Computed properties of SrCaMg4Sb4 (P2/m)

SrCaMg4Sb4 was built from SrYbMg4Sb4 (P2/m; itself made from YbMg2Bi2 by substitution) by replacing Yb by Ca.

PBEsol: plane-wave DFT (our DFT code), gave the structure
HSE06: hybrid DFT (VASP), at the PBEsol geometry
PET-OMat-S: machine-learned potential, relaxed for itself

Computing times, on virtual CPUs of a shared Intel Xeon (Granite Rapids) server
Method | k-points | One run
PBEsol (our DFT code) | 3×5×3 | 26 s on 1 CPU
r2SCAN+rVV10 (VASP) | 3×5×3 | not given
HSE06 (VASP) | 2×3×2 | not given
PET-OMat-S | n/a | under 1 s on 1 CPU
One run is the wall time to compute the 10-atom cell from scratch, at fixed geometry with those k-points, plus any analysis of its bands, orbitals and charges, which differs between methods.

The HSE06 k-mesh misses a band edge, which was reached by a step of 0.49 eV along the PBEsol bands.

The crystal is monoclinic (P2/m). Its primitive cell in extended XYZ format, in Å:
10
Lattice="7.6052 0 -0.0056 0 4.6731 0 -0.0064 0 8.0751" pbc="T T T"
Mg 2.781 0 2.68
Mg 4.757 2.337 1.34
Mg 2.842 2.337 6.73
Mg 4.818 0 5.389
Sr -0.003 2.337 4.038
Sb 5.682 0 2.655
Sb 1.85 2.337 1.305
Sb 5.749 2.337 6.764
Sb 1.916 0 5.415
Ca 0 0 0

Sr has 6 Sb at 3.30 to 3.32 Å; Ca has 6 Sb at 3.25 to 3.28 Å.

Property | Method and value
Band gap (eV) | PBEsol gives 0.73, HSE06 gives 1.36
Formation energy (eV/atom) | PBEsol gives −0.742, PET-OMat-S gives −0.723
Volume per atom (Å³) | PBEsol gives 28.70, PET-OMat-S gives 29.85
Bulk modulus (GPa) | PBEsol gives 42, PET-OMat-S gives 38
Harmonic-mean electron mass (m_e) | PBEsol gives 0.286
Harmonic-mean hole mass (m_e) | PBEsol gives 0.21

In PBEsol the gap is indirect; the valence edge is mainly Sb p.

At 0 K, PBEsol finds no imaginary vibration at the zone centre.